Relaxed structures: Mo2SnS6

One point defect at a time was put into Mo2SnS6: S vacancy (site 4 of 6); Sn-on-S antisite (site 4 of 6). The perfect cell has 36 atoms. Its lattice was held, and the atoms relaxed.

Mo2SnS6 (P3m1), relaxed in r2SCAN+rVV10:
{"group": "P3m1", "cell": {"a": 3.312, "c": 18.45}, "sites": [["Mo", "1a", 0, 0, 0.3306], ["Mo", "1b", "1/3", "2/3", 0.003], ["S", "1a", 0, 0, 0.0851], ["S", "1a", 0, 0, 0.9209], ["S", "1b", "1/3", "2/3", 0.5783], ["S", "1b", "1/3", "2/3", 0.7559], ["S", "1c", "2/3", "1/3", 0.2485], ["S", "1c", "2/3", "1/3", 0.4126], ["Sn", "1c", "2/3", "1/3", 0.6671]]}

A neutral S vacancy (site 4 of 6) in Mo2SnS6 (P3m1), 36-atom cell, spin-polarized, relaxed in r2SCAN+rVV10:
{"group": "P3m1", "cell": {"a": 6.625, "c": 18.45}, "sites": [["Mo", "1a", 0, 0, 0.6706], ["Mo", "1c", "2/3", "1/3", 0.9966], ["Mo", "3d", 0.1681, 0.3362, 0.9958], ["Mo", "3d", 0.5, 0, 0.6708], ["S", "1a", 0, 0, 0.0732], ["S", "1b", "1/3", "2/3", 0.5888], ["S", "1b", "1/3", "2/3", 0.7529], ["S", "1c", "2/3", "1/3", 0.2441], ["S", "1c", "2/3", "1/3", 0.4217], ["S", "3d", 0.0055, 0.5027, 0.0786], ["S", "3d", 0.1663, 0.3326, 0.2437], ["S", "3d", 0.1669, 0.3338, 0.4214], ["S", "3d", 0.333, 0.1665, 0.7528], ["S", "3d", 0.3335, 0.1667, 0.5887], ["S", "3d", 0.501, 0.0021, 0.915], ["Sn", "1b", "1/3", "2/3", 0.3321], ["Sn", "3d", 0.3333, 0.1666, 0.3327]]}

A neutral S vacancy (site 4 of 6) in Mo2SnS6 (P3m1), 36-atom cell, spin-polarized, relaxed in rVV10:
{"group": "P3m1", "cell": {"a": 6.731, "c": 18.323}, "sites": [["Mo", "1a", 0, 0, 0.9965], ["Mo", "1b", "1/3", "2/3", 0.6703], ["Mo", "3d", 0.3333, 0.1666, 0.6704], ["Mo", "3d", 0.5017, 0.0035, 0.9958], ["S", "1a", 0, 0, 0.2425], ["S", "1a", 0, 0, 0.4247], ["S", "1b", "1/3", "2/3", 0.0742], ["S", "1c", "2/3", "1/3", 0.5869], ["S", "1c", "2/3", "1/3", 0.7539], ["S", "3d", 0.0016, 0.5008, 0.2416], ["S", "3d", 0.1666, 0.3333, 0.5868], ["S", "3d", 0.1669, 0.3337, 0.754], ["S", "3d", 0.3314, 0.1657, 0.9135], ["S", "3d", 0.3384, 0.1692, 0.0803], ["S", "3d", 0.5006, 0.0012, 0.4239], ["Sn", "1c", "2/3", "1/3", 0.3316], ["Sn", "3d", 0.1667, 0.3334, 0.3333]]}

A neutral Sn-on-S antisite (site 4 of 6) in Mo2SnS6 (P3m1), 36-atom cell, relaxed in r2SCAN+rVV10:
{"group": "P3m1", "cell": {"a": 6.625, "c": 18.45}, "sites": [["Mo", "1a", 0, 0, 0.6684], ["Mo", "1c", "2/3", "1/3", 0.9981], ["Mo", "3d", 0.001, 0.5005, 0.6705], ["Mo", "3d", 0.1702, 0.3404, 0.9985], ["S", "1a", 0, 0, 0.0757], ["S", "1b", "1/3", "2/3", 0.5885], ["S", "1b", "1/3", "2/3", 0.7531], ["S", "1c", "2/3", "1/3", 0.2446], ["S", "1c", "2/3", "1/3", 0.4223], ["S", "3d", 0.0004, 0.5002, 0.9176], ["S", "3d", 0.1665, 0.333, 0.2445], ["S", "3d", 0.1667, 0.3334, 0.4222], ["S", "3d", 0.3285, 0.1643, 0.7521], ["S", "3d", 0.3354, 0.1677, 0.5878], ["S", "3d", 0.5008, 0.0016, 0.0809], ["Sn", "1a", 0, 0, 0.8867], ["Sn", "1b", "1/3", "2/3", 0.3329], ["Sn", "3d", 0.3334, 0.1667, 0.3332]]}

A neutral Sn-on-S antisite (site 4 of 6) in Mo2SnS6 (P3m1), 36-atom cell, relaxed in rVV10:
{"group": "P3m1", "cell": {"a": 6.731, "c": 18.323}, "sites": [["Mo", "1a", 0, 0, 0.6656], ["Mo", "1c", "2/3", "1/3", 0.0003], ["Mo", "3d", 0.0012, 0.5006, 0.6677], ["Mo", "3d", 0.1707, 0.3413, 0.0011], ["S", "1a", 0, 0, 0.0791], ["S", "1b", "1/3", "2/3", 0.5842], ["S", "1b", "1/3", "2/3", 0.7519], ["S", "1c", "2/3", "1/3", 0.2429], ["S", "1c", "2/3", "1/3", 0.4249], ["S", "3d", 0.0007, 0.5004, 0.9184], ["S", "3d", 0.1665, 0.3329, 0.425], ["S", "3d", 0.1665, 0.333, 0.2427], ["S", "3d", 0.3295, 0.1647, 0.7507], ["S", "3d", 0.3352, 0.1676, 0.5836], ["S", "3d", 0.5008, 0.0017, 0.0849], ["Sn", "1a", 0, 0, 0.8865], ["Sn", "1b", "1/3", "2/3", 0.3336], ["Sn", "3d", 0.3332, 0.1666, 0.3336]]}
